Orthorhombic Nb3P4 from first principles

This crystal was modelled from Ta3B4 (Immm) by replacing Ta by Nb, then replacing B by P.

The geometry is from r2SCAN (our DFT code, 500 eV cutoff) under symmetry constraints. Values from the hybrid HSE06 (our DFT code), PBEsol (our DFT code) and the machine-learned potential PET-MAD-S 1.6 follow a separate relaxation.

Computing times, on virtual CPUs of a shared AMD EPYC server
Method | k-points | One run
r2SCAN (our DFT code) | 10×10×10 | 61 s on 1 CPU
PBEsol (our DFT code) | 10×10×10 | 49 s on 1 CPU
OFR2 (VASP) | 10×10×10 | not given
r2SCAN (our DFT code, second run) | 10×10×10 | 1.8 min on 2 CPUs
HSE06 (our DFT code) | 8×8×8 | 74 s on 6 CPUs
PET-MAD-S 1.6 | n/a | under 1 s on 1 CPU
One run is the wall time to compute the 7-atom cell from scratch, at fixed geometry with those k-points, plus any analysis of its bands, orbitals and charges, which differs between methods.

The cell's proportions changed by 43% as it relaxed. A machine-learned potential finds that this structure, once disturbed, distorts and gains at least 395 meV per atom. The formation energy's elemental references include orthorhombic P. HSE06 tends to make a metal's bands too wide and its moments too large, so a GGA is often nearer to measurement. The density of states is a broadened average over interpolated bands, and can be 20% or more from the value at the Fermi level itself.

Formation energy (eV/atom): r2SCAN gives −0.287, HSE06 gives −0.336, PBEsol gives −0.374, PET-MAD-S 1.6 gives −0.310
Volume per atom (Å³): r2SCAN gives 15.50, HSE06 gives 15.18, PBEsol gives 15.05, PET-MAD-S 1.6 gives 15.23
Density of states at E_F (states/eV per atom): r2SCAN gives 0.41, HSE06 gives 0.30, PBEsol gives 0.43
Highest phonon at Γ (cm⁻¹): HSE06 gives 705, PBEsol gives 686, PET-MAD-S 1.6 gives 603

It has no band gap in r2SCAN, and the states at the Fermi level are mainly Nb d. It has none in HSE06 either. Local-orbital vdW-DF in the program SIESTA disagrees on the formation energy, giving −0.144 eV/atom.

At 0 K, r2SCAN finds a vibration that is very soft or unstable.

The crystal is orthorhombic (Immm). Its primitive cell in extended XYZ format, in Å:
7
Lattice="0.0001 0 -4.5281 -3.3251 0 -0.0001 -1.6625 7.2052 -2.2641" pbc="T T T"
P -3.325 6.202 -4.528
P -1.663 1.004 -2.264
P -3.325 5.123 -2.264
P -1.662 2.082 -4.528
Nb 0 0 0
Nb -3.325 2.691 -2.264
Nb -1.662 4.514 -4.528